Computed properties of Ti2Nb3WN6 (P3m1)

This crystal was modelled from Ti2Nb3CrN6 (P3m1; itself made from TiN by substitution) by replacing Cr by W.

GPAW relaxed the cell in PBEsol, with GPAW's PBE PAW data sets, plane waves to 850 eV, Gaussian smearing of 0.1 eV. A copy was also relaxed with the machine-learned potential SevenNet-l3i5.

Computing times, on virtual CPUs of a shared server
Method | k-points | One run
PBEsol (GPAW) | 11×11×2 | 2.7 min on 8 CPUs
LAK (VASP) | 11×11×2 | not given
SevenNet-l3i5 | n/a | 1.2 s on 1 CPU
One run is the wall time to compute the 12-atom cell from scratch, at fixed geometry with those k-points, plus any analysis of its bands, orbitals and charges, which differs between methods.

A machine-learned potential finds that this structure, once disturbed, distorts and gains at least 46 meV per atom. The density of states is a broadened average over interpolated bands, and can be 20% or more from the value at the Fermi level itself.

Formation energy (eV/atom): PBEsol gives −1.250, SevenNet-l3i5 gives −1.040
Volume per atom (Å³): PBEsol gives 9.99, SevenNet-l3i5 gives 10.48
Bulk modulus (GPa): SevenNet-l3i5 gives 239
Density of states within 0.4 eV of E_F (states/eV per atom): PBEsol gives 0.45

It has no band gap in PBEsol, and the states at the Fermi level are mainly Nb d and Ti d.

At 0 K, SevenNet-l3i5 finds it unstable, with imaginary vibration in a supercell of 48 atoms (down to 141i cm⁻¹).

Trigonal, P3m1 (No. 156), with a = 3.006 Å, c = 15.319 Å
N 1c (2/3, 1/3, 0.0876), 1a (0, 0, 0.2426), 1b (1/3, 2/3, 0.4156), 1c (2/3, 1/3, 0.5895), 1a (0, 0, 0.7440), 1b (1/3, 2/3, 0.9198)
Ti 1b (1/3, 2/3, 0.1689), 1b (1/3, 2/3, 0.6669)
W 1a (0, 0, 0.0048)
Nb 1c (2/3, 1/3, 0.3286), 1a (0, 0, 0.5032), 1c (2/3, 1/3, 0.8283)